Relaxed structures: VMoH

Films of VMoH with (010) faces were cut to different thicknesses. Each has the bulk's composition, and bare surfaces. Indices refer to the conventional cell of the ordered crystal (Cm). The in-plane lattice was held at the bulk's, and all atoms relaxed.

VMoH (Cm), relaxed in PBE (VASP):
{"group": "Cm", "cell": {"a": 4.467, "b": 3.151, "c": 4.514, "beta": 90.07}, "sites": [["H", "2a", 0.4209, 0.5, 0.9161], ["Mo", "2a", 0.2871, 0.5, 0.3043], ["V", "2a", 0.2919, 0, 0.7796]]}

VMoH (Cm), relaxed in AM05 (SIESTA):
{"group": "Cm", "cell": {"a": 4.422, "b": 3.123, "c": 4.464, "beta": 90.44}, "sites": [["H", "2a", 0.4225, 0.5, 0.9162], ["Mo", "2a", 0.2853, 0.5, 0.3039], ["V", "2a", 0.2923, 0, 0.7799]]}

The (010) surface of VMoH (Cm), 4.7 Å film, relaxed in PBE (VASP):
9
Lattice="4.5144 -0.0002 0 -0.005 4.4672 0 0 0 16.151" pbc="T T F"
H 0.84 2.926 6.159
V 1.12 0.881 6.616
Mo 2.699 3.063 6.632
H 0.317 0.242 8.075
Mo 3.091 0.879 8.075
V 0.795 3.008 8.075
V 1.12 0.881 9.535
Mo 2.699 3.063 9.519
H 0.84 2.926 9.992

The (010) surface of VMoH (Cm), 4.7 Å film, relaxed in AM05 (SIESTA):
9
Lattice="4.4639 -0.0146 0 -0.0192 4.4215 0 0 0 16.151" pbc="T T F"
H 0.806 2.926 6.169
V 1.104 0.825 6.627
Mo 2.672 3.054 6.644
H 0.314 0.213 8.075
Mo 3.062 0.863 8.075
V 0.775 2.955 8.075
V 1.104 0.825 9.524
Mo 2.672 3.054 9.507
H 0.806 2.926 9.982

The (010) surface of VMoH (Cm), 6.3 Å film, relaxed in PBE (VASP):
12
Lattice="4.5144 -0.0002 0 -0.005 4.4672 0 0 0 17.7265" pbc="T T F"
H 0.893 2.996 6.163
V 1.145 0.914 6.618
Mo 2.754 3.073 6.622
H 0.276 0.239 7.982
Mo 3.054 0.891 8.052
V 0.894 3.054 8.088
V 0.897 0.82 9.639
H 0.274 2.473 9.745
Mo 3.052 3.124 9.674
Mo 2.757 0.84 11.105
V 1.142 3.148 11.109
H 0.895 0.763 11.563

The (010) surface of VMoH (Cm), 6.3 Å film, relaxed in AM05 (SIESTA):
12
Lattice="4.4639 -0.0146 0 -0.0192 4.4215 0 0 0 17.7265" pbc="T T F"
H 0.86 2.981 6.175
V 1.122 0.893 6.634
Mo 2.725 3.044 6.641
H 0.277 0.224 7.994
Mo 3.021 0.872 8.062
V 0.875 3.01 8.097
V 0.884 0.8 9.63
H 0.267 2.435 9.732
Mo 3.012 3.082 9.664
Mo 2.734 0.833 11.085
V 1.113 3.104 11.093
H 0.87 0.771 11.552

The (010) surface of VMoH (Cm), 7.9 Å film, relaxed in PBE (VASP):
15
Lattice="4.5144 -0.0002 0 -0.005 4.4672 0 0 0 19.302" pbc="T T F"
H 0.933 2.988 6.152
V 1.188 0.94 6.615
Mo 2.789 3.099 6.631
H 0.32 0.284 7.989
Mo 3.085 0.896 8.077
V 0.892 3.077 8.078
V 0.892 0.85 9.651
H 0.235 2.498 9.651
Mo 2.997 3.12 9.651
Mo 3.085 0.896 11.225
V 0.892 3.077 11.224
H 0.32 0.284 11.313
V 1.188 0.94 12.687
Mo 2.789 3.099 12.671
H 0.933 2.988 13.15

The (010) surface of VMoH (Cm), 7.9 Å film, relaxed in AM05 (SIESTA):
15
Lattice="4.4639 -0.0146 0 -0.0192 4.4215 0 0 0 19.302" pbc="T T F"
H 0.9 2.974 6.17
V 1.161 0.918 6.64
Mo 2.761 3.069 6.658
H 0.319 0.27 8.012
Mo 3.051 0.879 8.092
V 0.872 3.037 8.092
V 0.883 0.83 9.651
H 0.225 2.458 9.651
Mo 2.957 3.084 9.651
Mo 3.051 0.879 11.21
V 0.872 3.037 11.21
H 0.319 0.27 11.29
Mo 2.761 3.069 12.644
V 1.161 0.918 12.662
H 0.9 2.974 13.131
